Ba2HgAl2O6 (R-3m)

Ba2HgAl2O6 was modelled from Ba2HgB2O6 (R-3m; itself made from Ba2MgB2O6 by substitution) by replacing B by Al.

Quantum ESPRESSO relaxed the cell in PBEsol, with GBRV 1.5 ultrasoft PBEsol pseudopotentials, cutoffs of 50 Ry for the orbitals and 400 Ry for the density, and Gaussian smearing of 0.02 eV. That geometry also served for the hybrid HSE06@PBE (GPAW). A copy was also relaxed with the machine-learned potential MACE-MPA-0.

Computing times, on virtual CPUs of a shared server
Method | k-points | One run
PBEsol (Quantum ESPRESSO) | 6×6×6 | 2 min on 6 CPUs
HSE06@PBE (GPAW) | 3×3×3 | not given
MACE-MPA-0 | n/a | under 1 s on 1 CPU
One run is the wall time to compute the 11-atom cell from scratch, at fixed geometry with those k-points, plus any analysis of its bands, orbitals and charges, which differs between methods.

A machine-learned potential finds that this structure, once disturbed, distorts and gains at least 206 meV per atom. Spin-orbit coupling is left out of the properties listed below, though the crystal holds Hg.

Property | PBEsol | HSE06@PBE | MACE-MPA-0
Band gap (eV) | 0.93 | 2.53 | n/a
Formation energy (eV/atom) | −2.170 | n/a | −2.263
Volume per atom (Å³) | 16.46 | n/a | 17.46

In PBEsol the gap is direct; the valence edge is mainly O p and Hg d.

At 0 K, MACE-MPA-0 finds it unstable, with imaginary vibration at the zone centre (down to 124i cm⁻¹).

The crystal is trigonal (R-3m). Its primitive cell in POSCAR format:
Ba2HgAl2O6
1.0
2.9414 1.6982 6.0421
-2.9414 1.6982 6.0421
0 -3.3964 6.0421
Al O Ba Hg
2 6 2 1
Direct
0.5802 0.5802 0.5802
0.4198 0.4198 0.4198
0.2576 0.7585 0.2576
0.7585 0.2576 0.2576
0.2576 0.2576 0.7585
0.7424 0.7424 0.2415
0.2415 0.7424 0.7424
0.7424 0.2415 0.7424
0.2068 0.2068 0.2068
0.7932 0.7932 0.7932
0 0 0

Al has 3 O at 1.70 Å; Hg has 6 O at 2.37 Å.